Relaxed structures: CeMo2CSi2

In strained CeMo2CSi2, one Ce atom in 4 was replaced by La or Lu. All runs used one cell of 24 atoms, in which the atoms and the lattice normal to the strained plane relaxed.

CeMo2CSi2 (Cmmm), under +1% of biaxial strain in the (110) plane (on the ordered crystal's own axes), relaxed in PBEsol (VASP):
{"group": "Cmmm", "cell": {"a": 5.869, "b": 5.974, "c": 5.351}, "sites": [["C", "2a", 0, 0, 0], ["Ce", "2d", 0, 0, 0.5], ["Mo", "4e", 0.25, 0.25, 0], ["Si", "4l", 0, 0.5, 0.2799]]}

La substituting for Ce in CeMo2CSi2 (Cmmm), under +1% of biaxial strain in the (110) plane (on the ordered crystal's own axes), 1 in 4, relaxed in PBEsol (VASP):
{"group": "Fmmm", "cell": {"a": 10.701, "b": 11.785, "c": 11.949}, "sites": [["C", "8f", 0.25, 0.25, 0.25], ["C", "8g", 0.2463, 0, 0], ["Ce", "4a", 0, 0, 0], ["Ce", "8c", 0, 0.25, 0.25], ["La", "4b", 0, 0, 0.5], ["Mo", "32p", 0.2482, 0.125, 0.1251], ["Si", "16n", 0.1106, 0, 0.2499], ["Si", "16o", 0.1107, 0.2497, 0]]}

Lu substituting for Ce in CeMo2CSi2 (Cmmm), under +1% of biaxial strain in the (110) plane (on the ordered crystal's own axes), 1 in 4, relaxed in PBEsol (VASP):
{"group": "Fmmm", "cell": {"a": 10.701, "b": 11.702, "c": 11.949}, "sites": [["C", "8f", 0.25, 0.25, 0.25], ["C", "8g", 0.2417, 0, 0.5], ["Ce", "4a", 0, 0, 0], ["Ce", "8c", 0, 0.25, 0.25], ["Lu", "4b", 0, 0, 0.5], ["Mo", "32p", 0.2472, 0.1247, 0.3753], ["Si", "16n", 0.11, 0, 0.2482], ["Si", "16o", 0.11, 0.2486, 0]]}
